Relaxed structures: BaHBr2

In BaHBr2, a fraction x of the Br atoms was replaced by Cl. Every composition used one cell of 8 atoms with 4 of these sites, and the atoms and the lattice relaxed.

BaHBr2 (P2/m), relaxed in N12 (VASP):
{"group": "P2/m", "cell": {"a": 5.421, "b": 5.467, "c": 7.711, "beta": 90.89}, "sites": [["Ba", "1a", 0, 0, 0], ["Ba", "1h", 0.5, 0.5, 0.5], ["Br", "2m", 0.495, 0, 0.7507], ["Br", "2n", 0.0021, 0.5, 0.7532], ["H", "2m", 0.0532, 0, 0.53]]}

BaHBr2 (P2/m), relaxed in r2SCAN+D4 (our DFT code):
{"group": "P2/m", "cell": {"a": 5.438, "b": 5.477, "c": 7.731, "beta": 90.61}, "sites": [["Ba", "1a", 0, 0, 0], ["Ba", "1h", 0.5, 0.5, 0.5], ["Br", "2m", 0.4968, 0, 0.7509], ["Br", "2n", 0.0012, 0.5, 0.7531], ["H", "2m", 0.0535, 0, 0.5304]]}

Ba2H2Br3Cl (Pm), relaxed in N12 (VASP):
{"group": "Pm", "cell": {"a": 5.329, "b": 5.43, "c": 7.621, "beta": 91.04}, "sites": [["Ba", "1a", 0.9978, 0, 0.9903], ["Ba", "1b", 0.4977, 0.5, 0.5032], ["Br", "1a", 0.5037, 0, 0.249], ["Br", "1b", 0.0034, 0.5, 0.7517], ["Br", "1b", 0.995, 0.5, 0.2427], ["Cl", "1a", 0.4971, 0, 0.7489], ["H", "1a", 0.057, 0, 0.5373], ["H", "1a", 0.9483, 0, 0.4768]]}

BaHBrCl (Pm), relaxed in N12 (VASP):
{"group": "Pm", "cell": {"a": 5.289, "b": 5.338, "c": 7.531, "beta": 90.95}, "sites": [["Ba", "1a", 0.0018, 0, 0.001], ["Ba", "1b", 0.5048, 0.5, 0.5008], ["Br", "1a", 0.4955, 0, 0.7523], ["Br", "1b", 0.0003, 0.5, 0.2455], ["Cl", "1a", 0.504, 0, 0.25], ["Cl", "1b", 0.0012, 0.5, 0.752], ["H", "1a", 0.0499, 0, 0.5308], ["H", "1a", 0.9426, 0, 0.4677]]}

BaHBrCl (Pm), relaxed in r2SCAN+D4 (our DFT code):
{"group": "Pm", "cell": {"a": 5.309, "b": 5.354, "c": 7.557, "beta": 90.79}, "sites": [["Ba", "1a", 0.0015, 0, 0.0009], ["Ba", "1b", 0.503, 0.5, 0.5008], ["Br", "1a", 0.4967, 0, 0.7533], ["Br", "1b", 0.9995, 0.5, 0.2449], ["Cl", "1a", 0.5044, 0, 0.2517], ["Cl", "1b", 0.0021, 0.5, 0.7513], ["H", "1a", 0.0504, 0, 0.5305], ["H", "1a", 0.9424, 0, 0.4667]]}

Ba2H2BrCl3 (Pm), relaxed in N12 (VASP):
{"group": "Pm", "cell": {"a": 5.203, "b": 5.286, "c": 7.423, "beta": 90.78}, "sites": [["Ba", "1a", 0.0011, 0, 0.9912], ["Ba", "1b", 0.4999, 0.5, 0.5066], ["Br", "1b", 0.9969, 0.5, 0.244], ["Cl", "1a", 0.498, 0, 0.7503], ["Cl", "1a", 0.5021, 0, 0.2497], ["Cl", "1b", 0.001, 0.5, 0.7519], ["H", "1a", 0.0583, 0, 0.532], ["H", "1a", 0.9426, 0, 0.4743]]}

BaHCl2 (P2/m), relaxed in N12 (VASP):
{"group": "P2/m", "cell": {"a": 5.147, "b": 5.193, "c": 7.323, "beta": 90.75}, "sites": [["Ba", "1a", 0, 0, 0], ["Ba", "1h", 0.5, 0.5, 0.5], ["Cl", "2m", 0.4961, 0, 0.7508], ["Cl", "2n", 0.0005, 0.5, 0.753], ["H", "2m", 0.0557, 0, 0.5317]]}
